Relaxed structures: Co2NiCu3

Films of Co2NiCu3 with (11-20) faces were cut to different thicknesses. Each has the bulk's composition, and bare surfaces. The in-plane lattice was held at the bulk's, and all atoms relaxed.

Co2NiCu3 (P3m1), spin-polarized, relaxed in r2SCAN:
{"group": "P3m1", "cell": {"a": 2.482, "c": 12.517}, "sites": [["Co", "1c", "2/3", "1/3", 0.2499], ["Co", "1c", "2/3", "1/3", 0.5881], ["Cu", "1b", "1/3", "2/3", 0.0815], ["Cu", "1b", "1/3", "2/3", 0.4188], ["Cu", "1c", "2/3", "1/3", 0.9139], ["Ni", "1b", "1/3", "2/3", 0.7477]]}

The (11-20) surface of Co2NiCu3 (P3m1), 3.7 Å film, spin-polarized, relaxed in PBEsol:
18
Lattice="12.3451 0 0 0 4.2772 0 0 0 15.4694" pbc="T T F"
Cu 7.184 0.691 6.533
Cu 11.317 0.71 6.521
Cu 1.066 3.536 6.521
Ni 3.121 0.659 6.604
Co 5.091 3.631 6.661
Co 9.261 3.627 6.672
Cu 1.035 1.399 7.735
Co 5.093 1.481 7.735
Co 9.27 1.481 7.735
Ni 3.077 2.789 7.735
Cu 7.177 2.797 7.735
Cu 11.373 2.837 7.735
Co 5.091 3.631 8.809
Co 9.261 3.627 8.798
Ni 3.121 0.659 8.865
Cu 7.184 0.691 8.937
Cu 11.317 0.71 8.948
Cu 1.066 3.536 8.949

The (11-20) surface of Co2NiCu3 (P3m1), 3.7 Å film, spin-polarized, relaxed in r2SCAN:
18
Lattice="12.5162 0 0 0 4.2994 0 0 0 15.4694" pbc="T T F"
Cu 7.259 0.695 6.534
Cu 11.506 0.714 6.526
Cu 1.093 3.566 6.519
Ni 3.155 0.673 6.592
Co 5.158 3.582 6.601
Co 9.391 3.677 6.638
Cu 1.06 1.424 7.735
Co 5.142 1.44 7.735
Co 9.394 1.504 7.735
Ni 3.127 2.814 7.735
Cu 7.273 2.835 7.735
Cu 11.529 2.866 7.735
Co 9.391 3.677 8.831
Ni 3.155 0.673 8.877
Cu 7.259 0.695 8.936
Cu 11.506 0.714 8.943
Co 5.158 3.582 8.868
Cu 1.093 3.566 8.95

The (11-20) surface of Co2NiCu3 (P3m1), 4.9 Å film, spin-polarized, relaxed in PBEsol:
24
Lattice="12.3451 0 0 0 4.2772 0 0 0 16.7042" pbc="T T F"
Cu 7.17 0.695 6.549
Cu 11.33 0.7 6.535
Cu 1.074 3.553 6.53
Ni 3.13 0.666 6.603
Co 5.079 3.611 6.69
Co 9.249 3.654 6.716
Cu 1.057 1.405 7.675
Co 5.082 1.442 7.695
Co 9.272 1.466 7.695
Ni 3.098 2.818 7.707
Cu 7.175 2.812 7.683
Cu 11.354 2.84 7.666
Ni 3.098 0.68 8.997
Cu 7.175 0.674 9.021
Cu 11.354 0.702 9.038
Cu 1.057 3.544 9.029
Co 5.082 3.58 9.009
Co 9.272 3.605 9.01
Co 5.079 1.472 10.014
Co 9.249 1.515 9.988
Ni 3.13 2.805 10.101
Cu 1.074 1.415 10.175
Cu 7.17 2.833 10.155
Cu 11.33 2.839 10.169

The (11-20) surface of Co2NiCu3 (P3m1), 4.9 Å film, spin-polarized, relaxed in r2SCAN:
24
Lattice="12.5162 0 0 0 4.2994 0 0 0 16.7042" pbc="T T F"
Cu 1.089 3.591 6.532
Ni 3.164 0.675 6.629
Cu 7.285 0.697 6.559
Cu 11.475 0.706 6.554
Co 5.156 3.635 6.648
Co 9.382 3.6 6.651
Cu 1.068 1.431 7.675
Co 5.151 1.46 7.703
Co 9.397 1.457 7.719
Ni 3.14 2.836 7.689
Cu 7.27 2.842 7.675
Cu 11.52 2.867 7.658
Ni 3.14 0.687 9.015
Cu 7.27 0.692 9.029
Cu 11.52 0.718 9.046
Cu 1.068 3.581 9.03
Co 5.151 3.609 9.001
Co 9.397 3.607 8.985
Co 5.156 1.485 10.056
Co 9.382 1.451 10.054
Ni 3.164 2.825 10.075
Cu 7.285 2.847 10.145
Cu 1.089 1.441 10.173
Cu 11.475 2.855 10.151

The (11-20) surface of Co2NiCu3 (P3m1), 6.2 Å film, spin-polarized, relaxed in PBEsol:
30
Lattice="12.3451 0 0 0 4.2772 0 0 0 17.9389" pbc="T T F"
Cu 7.168 0.705 6.531
Cu 11.319 0.707 6.513
Cu 1.078 3.56 6.509
Ni 3.14 0.673 6.618
Co 5.086 3.605 6.674
Co 9.243 3.647 6.708
Cu 1.053 1.411 7.674
Co 5.09 1.435 7.736
Co 9.263 1.462 7.732
Ni 3.103 2.818 7.707
Cu 7.171 2.82 7.692
Cu 11.353 2.847 7.668
Ni 3.111 0.699 8.969
Cu 7.185 0.694 8.969
Cu 11.336 0.725 8.969
Cu 1.061 3.532 8.969
Co 5.076 3.555 8.969
Co 9.273 3.574 8.969
Co 5.09 1.435 10.203
Co 9.263 1.462 10.207
Ni 3.103 2.818 10.232
Cu 7.171 2.82 10.246
Cu 1.053 1.411 10.265
Cu 11.353 2.847 10.271
Co 9.243 3.647 11.231
Ni 3.14 0.673 11.321
Co 5.086 3.605 11.265
Cu 7.168 0.705 11.408
Cu 11.319 0.707 11.426
Cu 1.078 3.56 11.43

The (11-20) surface of Co2NiCu3 (P3m1), 6.2 Å film, spin-polarized, relaxed in r2SCAN:
30
Lattice="12.5162 0 0 0 4.2994 0 0 0 17.9389" pbc="T T F"
Cu 7.273 0.694 6.543
Cu 11.483 0.699 6.523
Cu 1.095 3.589 6.513
Ni 3.17 0.678 6.634
Co 5.148 3.633 6.633
Co 9.38 3.632 6.665
Cu 1.067 1.431 7.668
Co 5.154 1.447 7.729
Co 9.391 1.461 7.745
Ni 3.146 2.834 7.704
Cu 7.265 2.842 7.685
Cu 11.52 2.86 7.665
Ni 3.142 0.715 8.969
Cu 7.276 0.707 8.969
Cu 11.513 0.732 8.969
Cu 1.081 3.558 8.969
Co 5.139 3.588 8.969
Co 9.407 3.591 8.969
Co 5.154 1.447 10.21
Co 9.391 1.461 10.194
Ni 3.146 2.834 10.235
Cu 1.067 1.431 10.271
Cu 7.265 2.842 10.254
Cu 11.52 2.86 10.274
Ni 3.17 0.678 11.305
Co 5.148 3.633 11.306
Co 9.38 3.632 11.274
Cu 7.273 0.694 11.396
Cu 11.483 0.699 11.416
Cu 1.095 3.589 11.426

The (11-20) surface of Co2NiCu3 (P3m1), 7.4 Å film, spin-polarized, relaxed in PBEsol:
36
Lattice="12.3451 0 0 0 4.2772 0 0 0 19.1736" pbc="T T F"
Cu 7.171 0.701 6.536
Cu 11.326 0.699 6.508
Cu 1.082 3.559 6.508
Ni 3.134 0.67 6.611
Co 5.087 3.615 6.706
Co 9.252 3.651 6.743
Cu 1.054 1.413 7.663
Co 5.084 1.446 7.715
Co 9.266 1.471 7.711
Ni 3.103 2.818 7.733
Cu 7.174 2.819 7.693
Cu 11.354 2.838 7.661
Ni 3.114 0.695 8.959
Cu 7.174 0.696 8.969
Cu 11.333 0.717 8.968
Cu 1.061 3.534 8.976
Co 5.08 3.569 9.007
Co 9.258 3.583 9.025
Co 9.258 1.444 10.148
Cu 1.061 1.395 10.198
Co 5.08 1.431 10.167
Ni 3.114 2.834 10.215
Cu 7.174 2.835 10.205
Cu 11.333 2.856 10.205
Ni 3.103 0.679 11.441
Cu 7.174 0.681 11.481
Cu 11.354 0.699 11.512
Cu 1.054 3.552 11.511
Co 5.084 3.585 11.459
Co 9.266 3.609 11.462
Co 9.252 1.513 12.431
Co 5.087 1.477 12.468
Ni 3.134 2.809 12.563
Cu 7.171 2.84 12.638
Cu 1.082 1.42 12.666
Cu 11.326 2.837 12.665

The (11-20) surface of Co2NiCu3 (P3m1), 7.4 Å film, spin-polarized, relaxed in r2SCAN:
36
Lattice="12.5162 0 0 0 4.2994 0 0 0 19.1736" pbc="T T F"
Cu 7.282 0.7 6.543
Cu 11.483 0.7 6.515
Cu 1.1 3.583 6.512
Ni 3.161 0.678 6.632
Co 5.153 3.644 6.661
Co 9.383 3.632 6.67
Cu 1.061 1.43 7.661
Co 5.158 1.46 7.719
Co 9.398 1.457 7.739
Ni 3.149 2.828 7.725
Cu 7.27 2.843 7.681
Cu 11.516 2.859 7.65
Ni 3.14 0.707 8.966
Cu 7.275 0.71 8.984
Cu 11.504 0.73 8.977
Cu 1.073 3.556 8.971
Co 5.146 3.598 9.001
Co 9.394 3.581 8.991
Cu 1.073 1.407 10.203
Co 5.146 1.448 10.172
Co 9.394 1.431 10.183
Ni 3.14 2.856 10.208
Cu 7.275 2.86 10.19
Cu 11.504 2.879 10.197
Ni 3.149 0.679 11.448
Co 9.398 3.607 11.434
Cu 7.27 0.693 11.492
Cu 11.516 0.709 11.523
Cu 1.061 3.58 11.512
Co 5.158 3.61 11.454
Co 5.153 1.494 12.512
Co 9.383 1.482 12.503
Ni 3.161 2.828 12.542
Cu 7.282 2.85 12.631
Cu 1.1 1.433 12.662
Cu 11.483 2.849 12.658
